Relaxed structures: Au5Zn2Al2

Films of Au5Zn2Al2 were cut with (001) or (110) faces. Each has the bulk's composition, and bare surfaces. Indices refer to the conventional cell of the ordered crystal (C2/m). The in-plane lattice was held at the bulk's, and all atoms relaxed.

Au5Zn2Al2 (C2/m), relaxed in PBEsol:
{"group": "C2/m", "cell": {"a": 13.078, "b": 4.365, "c": 5.378, "beta": 105.72}, "sites": [["Al", "4i", 0.1976, 0, 0.2931], ["Au", "2a", 0, 0, 0], ["Au", "4i", 0.099, 0.5, 0.4127], ["Au", "4i", 0.1914, 0, 0.7839], ["Zn", "4i", 0.0974, 0.5, 0.9052]]}

The (001) surface of Au5Zn2Al2 (C2/m), 10.4 Å film, relaxed in r2SCAN:
18
Lattice="4.3827 0 0 -2.1914 6.6019 0 0 0 22.4511" pbc="T T F"
Au 0 3.921 7.026
Au 0 1.149 7.19
Al 2.191 2.615 7.374
Zn 0 6.419 7.542
Au 2.191 5.123 8.533
Al 0 0.972 9.774
Zn 0 3.905 9.754
Au 2.191 2.524 9.998
Au 0 6.324 10.404
Au 0 2.462 12.047
Au 2.191 6.262 12.453
Al 2.191 1.212 12.677
Zn 0 4.881 12.698
Au 2.191 3.663 13.918
Zn 0 2.367 14.909
Al 2.191 6.172 15.077
Au 2.191 1.036 15.261
Au 0 4.865 15.425

The (001) surface of Au5Zn2Al2 (C2/m), 10.4 Å film, relaxed in PBEsol:
18
Lattice="4.3656 0 0 -2.1828 6.5368 0 0 0 22.4511" pbc="T T F"
Au 0 3.865 7.066
Au 0 1.114 7.206
Al 2.183 2.565 7.417
Zn 0 6.345 7.594
Au 2.183 5.06 8.561
Al 0 0.971 9.784
Zn 0 3.853 9.752
Au 2.183 2.511 10.054
Au 0 6.258 10.396
Au 0 2.441 12.055
Au 2.183 6.188 12.398
Al 2.183 1.191 12.667
Zn 0 4.846 12.699
Au 2.183 3.64 13.89
Zn 0 2.354 14.857
Al 2.183 6.134 15.034
Au 2.183 1.049 15.245
Au 0 4.835 15.386

The (110) surface of Au5Zn2Al2 (C2/m), 8.2 Å film, relaxed in r2SCAN:
18
Lattice="5.3992 -0.0128 0 -1.7955 6.7203 0 0 0 20.4456" pbc="T T F"
Au 1.767 5.603 6.455
Zn -0.782 5.869 6.554
Au 5.051 1.209 7.259
Al 0.974 3.382 7.568
Au 3.628 3.561 7.691
Al 2.712 5.746 8.797
Au 0.058 5.45 9.139
Zn 0.773 1.136 9.702
Au 1.938 3.385 10.159
Au 3.452 0.929 10.286
Zn -0.783 3.191 10.744
Au 3.535 5.585 11.306
Al 0.881 5.289 11.648
Au 1.761 0.753 12.755
Al 4.415 0.932 12.877
Au 0.338 3.106 13.187
Zn -1.023 5.179 13.891
Au 1.826 5.432 13.991

The (110) surface of Au5Zn2Al2 (C2/m), 8.2 Å film, relaxed in PBEsol:
18
Lattice="5.3786 0.0019 0 -1.7705 6.6603 0 0 0 20.4456" pbc="T T F"
Au 1.662 5.827 6.625
Zn -0.918 6.166 6.625
Al 0.899 3.506 7.479
Au 3.528 3.729 7.505
Au 4.901 1.379 7.772
Al 2.713 5.737 8.947
Au 0.023 5.608 9.071
Au 1.955 3.352 10.01
Zn -0.753 3.202 10.056
Au 3.425 0.942 10.435
Zn 0.755 1.09 10.39
Au 3.586 5.346 11.375
Al 0.896 5.217 11.498
Au 0.479 2.914 12.673
Au 1.852 0.565 12.94
Al 4.481 0.787 12.966
Zn -0.851 4.786 13.821
Au 1.948 5.127 13.821
